Relaxed structures: Ti2Sn2S5Se3

In Ti2Sn2S5Se3, one S atom in 10 (site 3 of 4) was replaced by N, P or As. All runs used one cell of 24 atoms, in which the atoms and the lattice relaxed.

N substituting for S (site 3 of 4) in Ti2Sn2S5Se3 (Cm), 1 in 10, relaxed in r2SCAN:
24
Lattice="2.244 -3.6821 6.0281 2.244 3.6821 6.0281 -10.1285 3.6821 5.6317" pbc="T T T"
S -0.894 1.972 3.704
Se -2.971 1.848 6.529
Se 0.25 3.682 6.563
S 0.361 0 6.85
N -5.839 3.682 7.183
Sn -6.888 1.949 7.938
Ti -4.175 3.682 7.91
Sn -0.831 -1.845 8.157
Sn -0.831 1.845 8.157
Ti 2.336 0 8.383
S -1.883 3.682 9.51
S -4.813 1.945 9.573
S -7.918 3.682 9.561
S -4.813 5.419 9.573
S -1.727 0 9.719
S 1.35 1.71 9.733
Ti -5.868 3.682 10.814
Ti 0.297 0 11.052
Se -6.831 1.842 12.413
Se -3.693 3.682 12.386
Se -6.831 5.522 12.413
Se -0.727 1.834 12.557
Sn -4.644 1.733 13.966
S -5.744 3.682 15.299

N substituting for S (site 3 of 4) in Ti2Sn2S5Se3 (Cm), 1 in 10, relaxed in PBEsol:
24
Lattice="2.2538 -3.6708 5.9055 2.2538 3.6708 5.9055 -9.9542 3.6708 5.4357" pbc="T T T"
S -0.826 1.952 3.637
Se -2.903 1.814 6.346
Se 0.328 3.671 6.394
S 0.434 0 6.653
N -5.692 3.671 6.963
Sn -6.738 1.943 7.71
Ti -4.029 3.671 7.698
Sn -0.769 -1.834 7.975
Sn -0.769 1.834 7.975
Ti 2.35 0 8.171
S -4.649 1.929 9.344
S -7.796 3.671 9.33
S -1.858 3.671 9.319
S -4.649 5.413 9.344
S -1.664 0 9.542
S 1.428 1.718 9.543
Ti -5.74 3.671 10.513
Ti 0.384 0 10.8
Se -3.557 3.671 12.019
Se -6.685 1.815 12.065
Se -6.685 5.527 12.065
Se -0.649 1.857 12.252
Sn -4.484 1.727 13.616
S -5.587 3.671 14.933

P substituting for S (site 3 of 4) in Ti2Sn2S5Se3 (Cm), 1 in 10, relaxed in r2SCAN:
24
Lattice="2.2662 -3.7601 5.9752 2.2662 3.7601 5.9752 -10.3176 3.7601 5.6144" pbc="T T T"
S -0.947 2.046 3.679
P -5.87 3.76 6.515
Se 0.211 3.76 6.535
Se -3.036 1.94 6.555
S 0.326 0 6.78
Sn -7.08 1.93 7.847
Sn -0.834 -1.852 8.092
Sn -0.834 1.852 8.092
Ti -4.006 3.76 8.24
Ti 2.328 0 8.307
S -4.971 2.041 9.533
S -8.002 3.76 9.455
S -1.853 3.76 9.469
S -4.971 5.48 9.533
S -1.741 0 9.681
S 1.319 1.714 9.654
Ti -6.052 3.76 10.895
Ti 0.29 0 11.027
Se -7.099 1.933 12.313
Se -3.812 3.76 12.29
Se -7.099 5.587 12.313
Se -0.77 1.82 12.53
Sn -4.814 1.83 13.822
S -5.89 3.76 15.188

P substituting for S (site 3 of 4) in Ti2Sn2S5Se3 (Cm), 1 in 10, relaxed in PBEsol:
24
Lattice="2.2457 -3.7523 5.8763 2.2457 3.7523 5.8763 -10.0756 3.7523 5.4652" pbc="T T T"
S -0.891 2.029 3.619
P -5.652 3.752 6.285
Se -3.01 1.934 6.4
Se 0.258 3.752 6.393
S 0.388 0 6.616
Sn -6.877 1.94 7.669
Sn -0.799 -1.831 7.938
Sn -0.799 1.831 7.938
Ti -3.877 3.752 8.089
Ti 2.329 0 8.158
S -7.815 3.752 9.278
S -1.797 3.752 9.318
S -4.801 2.024 9.369
S -4.801 5.481 9.369
S 1.354 1.723 9.496
S -1.712 0 9.568
Ti -5.867 3.752 10.688
Ti 0.357 0 10.817
Se -6.927 1.908 12.037
Se -3.628 3.752 12.017
Se -6.927 5.597 12.037
Se -0.765 1.818 12.276
Sn -4.632 1.813 13.546
S -5.703 3.752 14.911

As substituting for S (site 3 of 4) in Ti2Sn2S5Se3 (Cm), 1 in 10, relaxed in r2SCAN:
24
Lattice="2.2936 -3.7384 6.1723 2.2936 3.7384 6.1723 -10.5359 3.7384 5.8313" pbc="T T T"
S -1.02 2.02 3.78
As -5.068 3.738 6.572
Se -0.017 3.738 6.575
Se -3.356 2.021 6.69
S 0.351 0 6.956
Sn -7.385 1.834 8.335
Sn -0.667 -1.888 8.387
Sn -0.667 1.888 8.387
Ti 2.356 0 8.452
Ti -3.971 3.738 8.88
S -1.814 0 9.712
S -1.818 3.738 9.829
S -5.164 2.03 9.87
S -8.153 3.738 9.944
S -5.164 5.446 9.87
S 1.273 1.719 9.952
Ti 0.097 0 11.24
Ti -6.2 3.738 11.334
Se -4.054 3.738 12.712
Se -7.243 1.9 12.81
Se -7.243 5.577 12.81
Se -1.063 1.718 12.862
Sn -5.091 1.904 14.508
S -6.25 3.738 15.82

As substituting for S (site 3 of 4) in Ti2Sn2S5Se3 (Cm), 1 in 10, relaxed in PBEsol:
24
Lattice="2.2843 -3.6952 6.1103 2.2843 3.6952 6.1103 -10.2355 3.6952 5.6771" pbc="T T T"
S -0.979 1.982 3.743
As -5.002 3.695 6.375
Se 0.053 3.695 6.381
Se -3.265 1.995 6.632
S 0.476 0 6.814
Sn -0.59 -1.875 8.216
Sn -7.08 1.841 8.171
Sn -0.59 1.875 8.216
Ti 2.362 0 8.399
Ti -3.791 3.695 8.73
S -1.772 0 9.548
S -1.724 3.695 9.739
S -4.93 1.98 9.751
S -7.902 3.695 9.8
S -4.93 5.411 9.751
S 1.306 1.714 9.854
Ti 0.088 0 11.062
Ti -5.961 3.695 11.173
Se -3.779 3.695 12.488
Se -6.961 1.845 12.603
Se -6.961 5.546 12.603
Se -0.981 1.7 12.743
Sn -4.796 1.854 14.281
S -5.962 3.695 15.597
